Crystal record: Ag2ZnSiSe4 (Pc)

This crystal was built from Ag2ZnSiS4 (Pc) by replacing S by Se.

Method
PBEsol: plane-wave DFT, gave the structure
HSE06: hybrid DFT, at the PBEsol geometry
PET-OMAD-S: machine-learned potential, relaxed for itself

Computing times, on virtual CPUs of a shared AMD EPYC server
Method | k-points | One run
PBEsol | 5×4×3 | 2.9 min on 1 CPU
r2SCAN | 5×4×3 | 1.7 min on 2 CPUs
HSE06 | 3×2×2 | 2.4 min on 2 CPUs
DD-r2SCANH | 3×2×2 | 2.1 min on 2 CPUs
PET-OMAD-S | n/a | under 1 s on 1 CPU
One run is the wall time to compute the 16-atom cell from scratch, at fixed geometry with those k-points, plus any analysis of its bands, orbitals and charges, which differs between methods. One run of DD-r2SCANH leaves out the run for its permittivity.

Structure
data_Ag2ZnSiSe4
_symmetry_space_group_name_H-M 'Pc'
_symmetry_Int_Tables_number 7
_cell_length_a 6.686
_cell_length_b 6.879
_cell_length_c 10.532
_cell_angle_alpha 90
_cell_angle_beta 129.09
_cell_angle_gamma 90
loop_
_atom_site_label
_atom_site_fract_x
_atom_site_fract_y
_atom_site_fract_z
Si1 0.5011 0.1811 0.5043
Se1 0.8524 0.1976 0.5124
Se2 0.6036 0.6794 0.2362
Se3 0.3849 0.1351 0.9982
Se4 0.1692 0.3404 0.2707
Zn1 0.26 0.6854 0.2595
Ag1 0.9982 0.1469 0.0008
Ag2 0.7653 0.3275 0.2501

Zn has 4 Se at 2.43 to 2.47 Å; Si has 4 Se at 2.29 to 2.30 Å; Ag has 4 Se at 2.57 to 2.66 Å.

Properties
Method | Band gap (eV) | Formation energy (eV/atom) | Volume per atom (Å³) | Bulk modulus (GPa)
PBEsol | 0.89 | −0.351 | 23.50 | 60
HSE06 | 2.07 | n/a | n/a | n/a
PET-OMAD-S | n/a | −0.353 | 23.52 | 58

In PBEsol the gap is direct; the valence edge is mainly Se p and Ag d; the conduction edge is mainly Ag s and Se s.

Stability
At 0 K, PBEsol finds no imaginary vibration at the zone centre.